Relaxed structures: GeAs2Te4

In GeAs2Te4, one Ge atom in 4 was replaced by Na or Re. All runs used one cell of 28 atoms, in which the atoms and the lattice relaxed.

GeAs2Te4 (R-3m), relaxed in rVV10:
{"group": "R-3m", "cell": {"a": 4.197, "c": 40.227}, "sites": [["As", "6c", 0, 0, 0.4249], ["Ge", "3a", 0, 0, 0], ["Te", "6c", 0, 0, 0.1308], ["Te", "6c", 0, 0, 0.2889]]}

Na substituting for Ge in GeAs2Te4 (R-3m), 1 in 4, relaxed in rVV10:
{"group": "R-3m", "cell": {"a": 8.42, "c": 39.888}, "sites": [["As", "6c", 0, 0, 0.4221], ["As", "18h", 0.0028, 0.5014, 0.4275], ["Ge", "9e", 0, 0.5, 0], ["Na", "3a", 0, 0, 0], ["Te", "6c", 0, 0, 0.1331], ["Te", "6c", 0, 0, 0.2882], ["Te", "18h", 0.0005, 0.5003, 0.1323], ["Te", "18h", 0.007, 0.5035, 0.2876]]}

Re substituting for Ge in GeAs2Te4 (R-3m), 1 in 4, spin-polarized, relaxed in rVV10:
{"group": "R-3m", "cell": {"a": 8.427, "c": 39.696}, "sites": [["As", "6c", 0, 0, 0.4307], ["As", "18h", 0.0021, 0.501, 0.576], ["Ge", "9e", 0, 0.5, 0], ["Re", "3a", 0, 0, 0], ["Te", "6c", 0, 0, 0.1307], ["Te", "6c", 0, 0, 0.2888], ["Te", "18h", 0.0024, 0.5012, 0.1309], ["Te", "18h", 0.0268, 0.5134, 0.7069]]}
